Relaxed structures: TaNbN2

One point defect at a time was put into TaNbN2: N vacancy (next to 3 Nb and 2 Ta); Ta-on-Nb antisite (6-fold site). The perfect cell has 36 atoms. Its lattice was held, and the atoms relaxed.

TaNbN2 (P321), relaxed in r2SCAN+rVV10:
{"group": "P321", "cell": {"a": 5.202, "c": 5.809}, "sites": [["N", "3e", 0, 0.3904, 0], ["N", "3f", 0, 0.3934, 0.5], ["Nb", "1b", 0, 0, 0.5], ["Nb", "2d", "1/3", "2/3", 0.7491], ["Ta", "1a", 0, 0, 0], ["Ta", "2d", "1/3", "2/3", 0.251]]}

A neutral N vacancy (next to 3 Nb and 2 Ta) in TaNbN2 (P321), 36-atom cell, relaxed in r2SCAN:
35
Lattice="2.6057 -4.5133 -5.8211 -5.2115 0 -5.8211 2.6057 4.5133 -5.8211" pbc="T T T"
N -1.023 -1.832 -14.553
Nb -0.029 0.001 -14.553
N -1.025 1.833 -14.557
N 2.02 0 -14.543
N -1.014 -1.767 -11.633
Ta -0.017 0.004 -11.642
N 2.019 0 -11.639
N -1.018 1.771 -11.635
Nb 0.001 -3.012 -10.161
Ta -2.607 -1.5 -10.212
Ta 2.614 -1.512 -10.186
Nb -2.613 1.473 -10.197
Nb 2.61 1.51 -10.187
Ta -0.003 3.013 -10.164
N 1.588 -2.771 -8.732
N -1.06 -1.764 -8.73
Nb -0.03 0 -8.73
N 2.05 0 -8.742
N -1.059 1.765 -8.724
N 1.587 2.77 -8.733
Ta -0.007 -3.009 -7.284
Nb -2.61 -1.469 -7.264
Nb 2.611 -1.513 -7.297
Ta 2.612 1.513 -7.294
Nb -0.003 3.01 -7.283
Ta -2.599 1.496 -7.25
N 2.055 -0.003 -5.884
N 1.589 -2.761 -5.843
N -1.01 -1.756 -5.815
Ta -5.196 -0.001 -5.839
N -3.165 0.003 -5.765
Ta 0.025 -0.002 -5.804
N -1.003 1.758 -5.807
N 1.593 2.755 -5.835
Nb 0.066 -0.001 -2.914

A neutral N vacancy (next to 3 Nb and 2 Ta) in TaNbN2 (P321), 36-atom cell, relaxed in PBEsol:
35
Lattice="2.5925 -4.4903 -5.7883 -5.185 0 -5.7883 2.5925 4.4903 -5.7883" pbc="T T T"
N -1.022 -1.82 -14.471
Nb -0.029 0.001 -14.473
N 2.014 0 -14.462
N -1.023 1.821 -14.474
N -1.013 -1.766 -11.568
Ta -0.018 0.003 -11.575
N 2.014 0 -11.573
N -1.016 1.768 -11.57
Ta -2.596 -1.493 -10.151
Nb 0.001 -2.996 -10.106
Ta 2.6 -1.504 -10.128
Nb -2.601 1.473 -10.14
Nb 2.597 1.503 -10.129
Ta -0.002 2.997 -10.109
N 1.58 -2.756 -8.682
N -1.056 -1.761 -8.68
Nb -0.03 0 -8.679
N 2.041 0 -8.691
N -1.055 1.761 -8.677
N 1.58 2.755 -8.684
Nb 2.598 -1.505 -7.253
Ta 2.598 1.505 -7.251
Ta -0.006 -2.995 -7.243
Nb -2.598 -1.471 -7.223
Ta -2.589 1.49 -7.213
Nb -0.003 2.995 -7.242
N 1.578 -2.742 -5.808
N -1.007 -1.755 -5.781
Ta -5.169 -0.001 -5.804
Ta 0.022 -0.002 -5.775
N 2.051 -0.003 -5.841
N -1.002 1.756 -5.775
N 1.581 2.737 -5.802
N -3.139 0.002 -5.742
Nb 0.077 0 -2.899

A neutral N vacancy (next to 3 Nb and 2 Ta) in TaNbN2 (P321), 36-atom cell, relaxed in r2SCAN+rVV10:
35
Lattice="2.6012 -4.5055 -5.8093 -5.2025 0 -5.8093 2.6012 4.5055 -5.8093" pbc="T T T"
N -1.022 -1.829 -14.524
Nb -0.029 0.001 -14.524
N 2.018 0 -14.514
N -1.025 1.831 -14.528
N -1.014 -1.766 -11.609
Ta -0.017 0.004 -11.618
N 2.017 0 -11.616
N -1.017 1.77 -11.611
Ta -2.604 -1.497 -10.191
Ta 2.609 -1.509 -10.165
Nb -2.61 1.469 -10.175
Nb 2.605 1.507 -10.167
Nb 0.001 -3.006 -10.141
Ta -0.002 3.007 -10.144
N 1.585 -2.766 -8.714
N -1.059 -1.762 -8.712
Nb -0.029 0 -8.712
N 2.048 -0.001 -8.724
N -1.058 1.763 -8.707
N 1.585 2.765 -8.716
Ta -0.007 -3.004 -7.27
Nb -2.606 -1.465 -7.251
Nb 2.607 -1.511 -7.281
Ta 2.607 1.51 -7.279
Nb -0.002 3.004 -7.268
Ta -2.595 1.493 -7.235
N 2.053 -0.003 -5.872
N 1.585 -2.755 -5.83
N -1.01 -1.755 -5.804
Ta -5.187 -0.001 -5.825
N -3.158 0.003 -5.753
Ta 0.025 -0.002 -5.793
N -1.002 1.756 -5.796
N 1.59 2.749 -5.822
Nb 0.071 -0.001 -2.909

A neutral Ta-on-Nb antisite (6-fold site) in TaNbN2 (P321), 36-atom cell, relaxed in r2SCAN:
{"group": "R3", "cell": {"a": 9.027, "c": 17.463}, "sites": [["N", "9b", 0.0709, 0.8697, 0.1672], ["N", "9b", 0.071, 0.8687, 0.5001], ["N", "9b", 0.0713, 0.8691, 0.8332], ["N", "9b", 0.0728, 0.8707, 0.3328], ["N", "9b", 0.0731, 0.8697, 0.6667], ["N", "9b", 0.0734, 0.8702, 0], ["Nb", "3a", 0, 0, 0.5831], ["Nb", "3a", 0, 0, 0.9163], ["Nb", "9b", 0, 0.6663, 0.7503], ["Nb", "9b", 0.0002, 0.3334, 0.5002], ["Ta", "3a", 0, 0, 0.0835], ["Ta", "3a", 0, 0, 0.2497], ["Ta", "3a", 0, 0, 0.4172], ["Ta", "3a", 0, 0, 0.7503], ["Ta", "9b", 0.0001, 0.3334, 0.6664], ["Ta", "9b", 0.0002, 0.6673, 0.9163]]}

A neutral Ta-on-Nb antisite (6-fold site) in TaNbN2 (P321), 36-atom cell, relaxed in PBEsol:
{"group": "R3", "cell": {"a": 8.981, "c": 17.365}, "sites": [["N", "9b", 0.0705, 0.8693, 0.8337], ["N", "9b", 0.0706, 0.8685, 0.1668], ["N", "9b", 0.0708, 0.8688, 0.4999], ["N", "9b", 0.072, 0.8701, 0.9996], ["N", "9b", 0.0721, 0.8692, 0.3334], ["N", "9b", 0.0724, 0.8697, 0.6667], ["Nb", "3a", 0, 0, 0.2498], ["Nb", "3a", 0, 0, 0.583], ["Nb", "9b", 0, 0.6664, 0.4169], ["Nb", "9b", 0.0002, 0.3334, 0.1668], ["Ta", "3a", 0, 0, 0.0839], ["Ta", "3a", 0, 0, 0.4169], ["Ta", "3a", 0, 0, 0.7501], ["Ta", "3a", 0, 0, 0.9164], ["Ta", "9b", 0, 0.3335, 0.9998], ["Ta", "9b", 0.0001, 0.6672, 0.583]]}

A neutral Ta-on-Nb antisite (6-fold site) in TaNbN2 (P321), 36-atom cell, relaxed in r2SCAN+rVV10:
{"group": "R3", "cell": {"a": 9.011, "c": 17.428}, "sites": [["N", "9b", 0.0707, 0.8696, 0.8339], ["N", "9b", 0.0709, 0.8686, 0.1668], ["N", "9b", 0.0711, 0.869, 0.4999], ["N", "9b", 0.0726, 0.8706, 0.9995], ["N", "9b", 0.0728, 0.8696, 0.3333], ["N", "9b", 0.0731, 0.8701, 0.6667], ["Nb", "3a", 0, 0, 0.2498], ["Nb", "3a", 0, 0, 0.583], ["Nb", "9b", 0, 0.6663, 0.417], ["Nb", "9b", 0.0002, 0.3334, 0.1669], ["Ta", "3a", 0, 0, 0.0839], ["Ta", "3a", 0, 0, 0.417], ["Ta", "3a", 0, 0, 0.7501], ["Ta", "3a", 0, 0, 0.9164], ["Ta", "9b", 0.0001, 0.3334, 0.3331], ["Ta", "9b", 0.0002, 0.6673, 0.583]]}
